Relaxed structures: ZrTi3N4

Biaxial strain was applied to ZrTi3N4 in the (0001) plane. Positive strain is tensile. Indices refer to the conventional cell of the ordered crystal (R-3m). On the cubic axes of the simpler crystal in which Ti and Zr aren't told apart, (0001) is of the type {111}. The atoms and the rest of the lattice relaxed, so that the only stress is the imposed one.

ZrTi3N4 (R-3m), relaxed in PBEsol (VASP):
{"group": "R-3m", "cell": {"a": 3.039, "c": 29.799}, "sites": [["N", "6c", 0, 0, 0.1266], ["N", "6c", 0, 0, 0.38], ["Ti", "3b", 0, 0, 0.5], ["Ti", "6c", 0, 0, 0.2471], ["Zr", "3a", 0, 0, 0]]}

ZrTi3N4 (R-3m), -1.6% biaxial strain in the (0001) plane, relaxed in PBEsol (VASP):
{"group": "R-3m", "cell": {"a": 2.99, "c": 30.172}, "sites": [["N", "6c", 0, 0, 0.1266], ["N", "6c", 0, 0, 0.3805], ["Ti", "3b", 0, 0, 0.5], ["Ti", "6c", 0, 0, 0.247], ["Zr", "3a", 0, 0, 0]]}

ZrTi3N4 (R-3m), -0.8% biaxial strain in the (0001) plane, relaxed in PBEsol (VASP):
{"group": "R-3m", "cell": {"a": 3.015, "c": 29.983}, "sites": [["N", "6c", 0, 0, 0.1266], ["N", "6c", 0, 0, 0.3802], ["Ti", "3b", 0, 0, 0.5], ["Ti", "6c", 0, 0, 0.2471], ["Zr", "3a", 0, 0, 0]]}

ZrTi3N4 (R-3m), +0.8% biaxial strain in the (0001) plane, relaxed in PBEsol (VASP):
{"group": "R-3m", "cell": {"a": 3.063, "c": 29.617}, "sites": [["N", "6c", 0, 0, 0.1265], ["N", "6c", 0, 0, 0.3798], ["Ti", "3b", 0, 0, 0.5], ["Ti", "6c", 0, 0, 0.247], ["Zr", "3a", 0, 0, 0]]}

ZrTi3N4 (R-3m), +1.6% biaxial strain in the (0001) plane, relaxed in PBEsol (VASP):
{"group": "R-3m", "cell": {"a": 3.088, "c": 29.437}, "sites": [["N", "6c", 0, 0, 0.1265], ["N", "6c", 0, 0, 0.3796], ["Ti", "3b", 0, 0, 0.5], ["Ti", "6c", 0, 0, 0.247], ["Zr", "3a", 0, 0, 0]]}

ZrTi3N4 (R-3m), +1.6% biaxial strain in the (0001) plane, other dimensions held, relaxed in PBEsol (VASP):
{"group": "R-3m", "cell": {"a": 3.088, "c": 29.799}, "sites": [["N", "6c", 0, 0, 0.1265], ["N", "6c", 0, 0, 0.3796], ["Ti", "3b", 0, 0, 0.5], ["Ti", "6c", 0, 0, 0.2471], ["Zr", "3a", 0, 0, 0]]}
